Crystal record: Y2Sc4P2As3Sb (Cm)

This crystal was built from Sc6P2As3Sb (C2/m) by replacing 33.3% of the Sc by Y in an ordered pattern.

Our DFT code relaxed the cell in r2SCAN, with our DFT code's soft PAW datasets, plane waves to 500 eV, Gaussian smearing of 0.1 eV. A copy was also relaxed with PBEsol (our DFT code) and the machine-learned potential PET-OMat-S.

Computing times, on virtual CPUs of a shared AMD EPYC server
Method | k-points | One run
r2SCAN (our DFT code) | 8×4×8 | 3.9 min on 1 CPU
PBEsol (our DFT code) | 8×4×8 | 2.5 min on 1 CPU
r2SCAN-L (VASP) | 8×4×8 | not given
r2SCAN+SOC (our DFT code) | 8×4×8 | 2.4 min on 6 CPUs
HSE06 (our DFT code) | 8×4×8 | 1.9 min on 12 CPUs
PET-OMat-S | n/a | under 1 s on 1 CPU
One run is the wall time to compute the 12-atom cell from scratch, at fixed geometry with those k-points, plus any analysis of its bands, orbitals and charges, which differs between methods.

The formation energy's elemental references include orthorhombic P. The density of states is a broadened average over interpolated bands, and can be 20% or more from the value at the Fermi level itself.

The crystal is monoclinic (Cm). Its primitive cell in POSCAR format:
Y2Sc4P2As3Sb
1.0
0 3.9658 0
-1.79 0 7.772
8.6415 -1.9829 -0.0175
P Sc Y As Sb
2 4 2 3 1
Direct
0.3309 0.6539 0.6617
0.6717 0.3391 0.3435
0.1703 0.5802 0.3406
0.8299 0.4211 0.6598
0.174 0.0961 0.348
0.4953 0.7316 0.9907
0.8264 0.9067 0.6528
0.504 0.2656 0.008
0.0004 0.5099 0.0007
0.332 0.1773 0.664
0.6607 0.8289 0.3213
0.0044 0.9896 0.0088

Formation energy (eV/atom): r2SCAN gives −1.582, PBEsol gives −1.393, PET-OMat-S gives −1.349
Volume per atom (Å³): r2SCAN gives 22.19, PBEsol gives 21.33, PET-OMat-S gives 22.25
Bulk modulus (GPa): r2SCAN gives 85, PBEsol gives 87, PET-OMat-S gives 78
Density of states within 0.4 eV of E_F (states/eV per atom): r2SCAN gives 0.12, PBEsol gives 0.16
Shear modulus (GPa): r2SCAN gives 55, PBEsol gives 53, PET-OMat-S gives 46

It has no band gap in r2SCAN. It has none in HSE06 either.

At 0 K, PBEsol finds no imaginary vibration at the zone centre. Its r2SCAN energy of mixing from Sc6P2As3Sb and Y6P2As3Sb in the C2/m structure is +29 meV/atom.